Relaxed structures: Y6BiO12

In Y6BiO12, every Bi atom was replaced by P or Sb. Each began in the structure of Y6BiO12, and the atoms and the lattice relaxed within its symmetry.

Y6BiO12 (R-3), relaxed in LDA (VASP):
{"group": "R-3", "cell": {"a": 9.793, "c": 9.213}, "sites": [["Bi", "3a", 0, 0, 0], ["O", "18f", 0.0352, 0.8139, 0.3994], ["O", "18f", 0.0437, 0.8377, 0.8884], ["Y", "18f", 0.0456, 0.7885, 0.6476]]}

Y6BiO12 (R-3), relaxed in SG4 (VASP):
{"group": "R-3", "cell": {"a": 9.861, "c": 9.289}, "sites": [["Bi", "3a", 0, 0, 0], ["O", "18f", 0.0345, 0.8133, 0.3993], ["O", "18f", 0.0423, 0.8384, 0.8882], ["Y", "18f", 0.0451, 0.7883, 0.6475]]}

Y6BiO12 (R-3), relaxed in HSE12s (our DFT code):
{"group": "R-3", "cell": {"a": 9.846, "c": 9.285}, "sites": [["Bi", "3a", 0, 0, 0], ["O", "18f", 0.0346, 0.8128, 0.3997], ["O", "18f", 0.0405, 0.8411, 0.8889], ["Y", "18f", 0.0457, 0.789, 0.6486]]}

Y6PO12 (R-3), relaxed in PBEsol (our DFT code):
{"group": "R-3", "cell": {"a": 9.552, "c": 9.112}, "sites": [["O", "18f", 0.0361, 0.8087, 0.4042], ["O", "18f", 0.0404, 0.8707, 0.8947], ["P", "3a", 0, 0, 0], ["Y", "18f", 0.0488, 0.7911, 0.65]]}

Y6PO12 (R-3), relaxed in HSE12s (our DFT code):
{"group": "R-3", "cell": {"a": 9.571, "c": 9.121}, "sites": [["O", "18f", 0.0345, 0.8066, 0.4042], ["O", "18f", 0.0379, 0.8724, 0.8956], ["P", "3a", 0, 0, 0], ["Y", "18f", 0.0461, 0.7918, 0.6496]]}

Y6PO12 (R-3), relaxed in HSE06 (our DFT code):
{"group": "R-3", "cell": {"a": 9.605, "c": 9.154}, "sites": [["O", "18f", 0.0343, 0.8066, 0.404], ["O", "18f", 0.0376, 0.8716, 0.8953], ["P", "3a", 0, 0, 0], ["Y", "18f", 0.0459, 0.7915, 0.6492]]}

Y6PO12 (R-3), relaxed in LDA (CP2K):
{"group": "R-3", "cell": {"a": 9.448, "c": 9.024}, "sites": [["O", "18f", 0.0373, 0.8097, 0.4044], ["O", "18f", 0.0414, 0.8699, 0.8946], ["P", "3a", 0, 0, 0], ["Y", "18f", 0.0503, 0.7915, 0.6508]]}

Y6SbO12 (R-3), relaxed in PBEsol (our DFT code):
{"group": "R-3", "cell": {"a": 9.755, "c": 9.249}, "sites": [["O", "18f", 0.0355, 0.8124, 0.401], ["O", "18f", 0.0423, 0.8478, 0.8892], ["Sb", "3a", 0, 0, 0], ["Y", "18f", 0.0476, 0.7889, 0.649]]}

Y6SbO12 (R-3), relaxed in LDA (VASP):
{"group": "R-3", "cell": {"a": 9.68, "c": 9.168}, "sites": [["O", "18f", 0.0362, 0.813, 0.4011], ["O", "18f", 0.0432, 0.8477, 0.8893], ["Sb", "3a", 0, 0, 0], ["Y", "18f", 0.0481, 0.789, 0.6492]]}

Y6SbO12 (R-3), relaxed in SG4 (VASP):
{"group": "R-3", "cell": {"a": 9.753, "c": 9.249}, "sites": [["O", "18f", 0.0355, 0.8124, 0.401], ["O", "18f", 0.0422, 0.8478, 0.8891], ["Sb", "3a", 0, 0, 0], ["Y", "18f", 0.0476, 0.7887, 0.6489]]}

Y6SbO12 (R-3), relaxed in HSE12s (our DFT code):
{"group": "R-3", "cell": {"a": 9.746, "c": 9.245}, "sites": [["O", "18f", 0.0359, 0.8122, 0.4012], ["O", "18f", 0.0411, 0.8496, 0.8899], ["Sb", "3a", 0, 0, 0], ["Y", "18f", 0.0484, 0.7897, 0.6503]]}

Y6SbO12 (R-3), relaxed in HSE06 (our DFT code):
{"group": "R-3", "cell": {"a": 9.78, "c": 9.279}, "sites": [["O", "18f", 0.0354, 0.8122, 0.4012], ["O", "18f", 0.041, 0.849, 0.8897], ["Sb", "3a", 0, 0, 0], ["Y", "18f", 0.0479, 0.7894, 0.65]]}
